Relaxed structures: Hg2SSe

Biaxial strain was applied to Hg2SSe in the (0001) plane. Positive strain is tensile. The atoms and the rest of the lattice relaxed, so that the only stress is the imposed one.

Hg2SSe (P3m1), -2.4% biaxial strain in the (0001) plane, relaxed in PBEsol (GPAW):
{"group": "P3m1", "cell": {"a": 4.152, "c": 7.123}, "sites": [["Hg", "1a", 0, 0, 0.5178], ["Hg", "1c", "2/3", "1/3", 0.9954], ["S", "1a", 0, 0, 0.872], ["Se", "1c", "2/3", "1/3", 0.3665]]}

Hg2SSe (P3m1), -1.2% biaxial strain in the (0001) plane, relaxed in PBEsol (GPAW):
{"group": "P3m1", "cell": {"a": 4.203, "c": 7.041}, "sites": [["Hg", "1a", 0, 0, 0.5146], ["Hg", "1c", "2/3", "1/3", 0.9923], ["S", "1a", 0, 0, 0.8752], ["Se", "1c", "2/3", "1/3", 0.3696]]}

Hg2SSe (P3m1), +1.2% biaxial strain in the (0001) plane, relaxed in PBEsol (GPAW):
{"group": "P3m1", "cell": {"a": 4.305, "c": 6.887}, "sites": [["Hg", "1a", 0, 0, 0.5085], ["Hg", "1c", "2/3", "1/3", 0.9866], ["S", "1a", 0, 0, 0.8809], ["Se", "1c", "2/3", "1/3", 0.3757]]}

Hg2SSe (P3m1), +2.4% biaxial strain in the (0001) plane, relaxed in PBEsol (GPAW):
{"group": "P3m1", "cell": {"a": 4.356, "c": 6.814}, "sites": [["Hg", "1a", 0, 0, 0.5056], ["Hg", "1c", "2/3", "1/3", 0.9842], ["S", "1a", 0, 0, 0.8834], ["Se", "1c", "2/3", "1/3", 0.3785]]}

Hg2SSe (P3m1), +2.4% biaxial strain in the (0001) plane, other dimensions held, relaxed in PBEsol (GPAW):
{"group": "P3m1", "cell": {"a": 4.356, "c": 6.963}, "sites": [["Hg", "1a", 0, 0, 0.5081], ["Hg", "1c", "2/3", "1/3", 0.9874], ["S", "1a", 0, 0, 0.8801], ["Se", "1c", "2/3", "1/3", 0.3761]]}
